Crystal record: HgHCl (P1)

HgHCl was built from HgHI (P1) by replacing I by Cl. The last rVV10 run on this cell left a force of 0.07 eV/Å, so it isn't at rest in the electronic state that this run found.

The geometry is from rVV10 (our DFT code, 420 eV cutoff). Values from the hybrid HSE06+D3(BJ) (our DFT code) and the machine-learned potential PET-OMAD-S+D3(BJ) follow a separate relaxation.

Computing times, on virtual CPUs of a shared AMD EPYC server
Method | k-points | One run
rVV10 (our DFT code) | 8×8×3 | 66 s on 1 CPU
r2SCAN+D3(BJ) (our DFT code) | 8×8×3 | 45 s on 1 CPU
r2SCAN50 (VASP) | 5×5×2 | not given
HSE06+D3(BJ) (our DFT code) | 4×4×2 | 52 s on 1 CPU
PET-OMAD-S+D3(BJ) | n/a | under 1 s on 1 CPU
One run is the wall time to compute the 6-atom cell from scratch, at fixed geometry with those k-points, plus any analysis of its bands, orbitals and charges, which differs between methods. Semilocal runs correct the energies, forces and stresses of HSE06+D3(BJ) (our DFT code) for a coarse k-mesh, and a single run's time leaves them out.

Spin-orbit coupling is left out of the properties listed below, though the crystal holds Hg. HSE06+D3(BJ) (our DFT code): In tests on layered crystals, this functional made a layer's own lattice about 1% too small, and put the layers about 3% too close. The HSE06+D3(BJ) k-mesh is coarse, which can put its gap about 0.05 eV off. The geometry comes from the rVV10 functional, which tends to make lattice constants too large, by up to about 3%.

The crystal is triclinic (P1). Its primitive cell in extended XYZ format, in Å:
6
Lattice="3.9287 0.0216 -0.0427 1.9814 3.4124 -0.0557 -0.0166 -0.0617 10.3646" pbc="T T T"
H 5.588 3.24 6.384
H 0.321 0.16 6.32
Cl 1.965 1.133 8.697
Cl 1.888 1.08 4.034
Hg 0.131 0.103 10.273
Hg 5.75 3.254 2.427

At 0 K, rVV10 finds a vibration that is very soft or unstable, though local-orbital optB88-vdW in the program SIESTA finds no imaginary vibration at the zone centre.

Property | rVV10 | HSE06+D3(BJ) | PET-OMAD-S+D3(BJ)
Band gap (eV) | 1.69 | 2.87 | n/a
Formation energy (eV/atom) | −0.366 | −0.381 | −0.331
Volume per atom (Å³) | 23.08 | 22.58 | 20.58
Bulk modulus (GPa) | n/a | 9 | 11
Harmonic-mean electron mass (m_e) | 0.554 | 0.595 | n/a
Harmonic-mean hole mass (m_e) | 1.64 | 1.75 | n/a

In rVV10 the gap is indirect; the valence edge is mainly Hg s and Cl p; the conduction edge is mainly Hg s and Cl p. r2SCAN50 typically makes a semiconductor's gap 2.2 eV too wide. The hybrid r2SCAN50 in the program VASP disagrees on the band gap, giving 4.96 eV.